Relaxed structures: Ge7Si5

In Ge7Si5, every Ge atom was replaced by C or Sn. Each began in the structure of Ge7Si5, and the atoms and the lattice relaxed within its symmetry.

Ge7Si5 (Pm), relaxed in SCAN (VASP):
{"group": "Pm", "cell": {"a": 5.558, "b": 3.938, "c": 11.831, "beta": 90.0}, "sites": [["Ge", "1a", 0.0071, 0, 0.9979], ["Ge", "1a", 0.7529, 0, 0.1669], ["Ge", "1a", 0.7542, 0, 0.8279], ["Ge", "1a", 0.9943, 0, 0.3398], ["Ge", "1b", 0.2539, 0.5, 0.3392], ["Ge", "1b", 0.4935, 0.5, 0.8296], ["Ge", "1b", 0.4955, 0.5, 0.1654], ["Si", "1a", 0.0042, 0, 0.662], ["Si", "1a", 0.7435, 0, 0.5053], ["Si", "1b", 0.2435, 0.5, 0.6627], ["Si", "1b", 0.253, 0.5, 0.9981], ["Si", "1b", 0.5044, 0.5, 0.5054]]}

Ge7Si5 (Pm), relaxed in MS-PBEl (VASP):
{"group": "Pm", "cell": {"a": 5.589, "b": 3.941, "c": 11.844, "beta": 90.02}, "sites": [["Ge", "1a", 0.0026, 0, 0.6606], ["Ge", "1a", 0.2477, 0, 0.1718], ["Ge", "1a", 0.2485, 0, 0.8321], ["Ge", "1a", 0.9977, 0, 0.0012], ["Ge", "1b", 0.5028, 0.5, 0.8352], ["Ge", "1b", 0.504, 0.5, 0.17], ["Ge", "1b", 0.747, 0.5, 0.6618], ["Si", "1a", 0.2548, 0, 0.4955], ["Si", "1a", 0.9958, 0, 0.3372], ["Si", "1b", 0.4957, 0.5, 0.4957], ["Si", "1b", 0.749, 0.5, 0.0022], ["Si", "1b", 0.7543, 0.5, 0.3368]]}

C7Si5 (Pm), relaxed in PBEsol (VASP):
{"group": "Pm", "cell": {"a": 4.167, "b": 2.664, "c": 10.063, "beta": 90.94}, "sites": [["C", "1a", 0.0719, 0, 0.9769], ["C", "1a", 0.2552, 0, 0.8403], ["C", "1a", 0.2742, 0, 0.1053], ["C", "1a", 0.9738, 0, 0.7309], ["C", "1b", 0.477, 0.5, 0.8334], ["C", "1b", 0.4806, 0.5, 0.1209], ["C", "1b", 0.7548, 0.5, 0.7288], ["Si", "1a", 0.1022, 0, 0.2916], ["Si", "1a", 0.1174, 0, 0.5445], ["Si", "1b", 0.5999, 0.5, 0.5404], ["Si", "1b", 0.6235, 0.5, 0.3048], ["Si", "1b", 0.7695, 0.5, 0.9824]]}

C7Si5 (Pm), relaxed in MS-PBEl (VASP):
{"group": "Pm", "cell": {"a": 4.181, "b": 2.687, "c": 10.026, "beta": 90.71}, "sites": [["C", "1a", 0.0659, 0, 0.9778], ["C", "1a", 0.2552, 0, 0.8401], ["C", "1a", 0.27, 0, 0.1078], ["C", "1a", 0.9766, 0, 0.7288], ["C", "1b", 0.4781, 0.5, 0.8339], ["C", "1b", 0.4798, 0.5, 0.1221], ["C", "1b", 0.7547, 0.5, 0.7263], ["Si", "1a", 0.0984, 0, 0.2932], ["Si", "1a", 0.1249, 0, 0.543], ["Si", "1b", 0.5979, 0.5, 0.5397], ["Si", "1b", 0.6285, 0.5, 0.3047], ["Si", "1b", 0.7698, 0.5, 0.9826]]}

Sn7Si5 (Pm), relaxed in PBEsol (VASP):
{"group": "Pm", "cell": {"a": 5.98, "b": 4.264, "c": 13.012, "beta": 90.02}, "sites": [["Si", "1a", 0.277, 0, 0.4756], ["Si", "1a", 0.9816, 0, 0.3533], ["Si", "1b", 0.4815, 0.5, 0.4762], ["Si", "1b", 0.7365, 0.5, 0.0105], ["Si", "1b", 0.7756, 0.5, 0.3516], ["Sn", "1a", 0.0272, 0, 0.6379], ["Sn", "1a", 0.2308, 0, 0.1905], ["Sn", "1a", 0.2309, 0, 0.8299], ["Sn", "1a", 0.9796, 0, 0.0095], ["Sn", "1b", 0.5239, 0.5, 0.8374], ["Sn", "1b", 0.5269, 0.5, 0.1857], ["Sn", "1b", 0.7285, 0.5, 0.642]]}

Sn7Si5 (Pm), relaxed in SCAN (VASP):
{"group": "Pm", "cell": {"a": 6.004, "b": 4.264, "c": 13.063, "beta": 90.02}, "sites": [["Si", "1a", 0.2758, 0, 0.4765], ["Si", "1a", 0.9849, 0, 0.353], ["Si", "1b", 0.4849, 0.5, 0.4767], ["Si", "1b", 0.7361, 0.5, 0.0097], ["Si", "1b", 0.7746, 0.5, 0.3511], ["Sn", "1a", 0.026, 0, 0.6394], ["Sn", "1a", 0.231, 0, 0.8303], ["Sn", "1a", 0.2311, 0, 0.1891], ["Sn", "1a", 0.9796, 0, 0.0089], ["Sn", "1b", 0.5208, 0.5, 0.8373], ["Sn", "1b", 0.5257, 0.5, 0.1846], ["Sn", "1b", 0.7296, 0.5, 0.6434]]}

Sn7Si5 (Pm), relaxed in MS-PBEl (VASP):
{"group": "Pm", "cell": {"a": 6.036, "b": 4.283, "c": 13.099, "beta": 90.02}, "sites": [["Si", "1a", 0.272, 0, 0.4769], ["Si", "1a", 0.983, 0, 0.3524], ["Si", "1b", 0.4828, 0.5, 0.4773], ["Si", "1b", 0.7385, 0.5, 0.0096], ["Si", "1b", 0.7711, 0.5, 0.3508], ["Sn", "1a", 0.0253, 0, 0.6403], ["Sn", "1a", 0.2322, 0, 0.1891], ["Sn", "1a", 0.2345, 0, 0.8305], ["Sn", "1a", 0.9814, 0, 0.0089], ["Sn", "1b", 0.5229, 0.5, 0.8372], ["Sn", "1b", 0.5256, 0.5, 0.1839], ["Sn", "1b", 0.7307, 0.5, 0.6433]]}
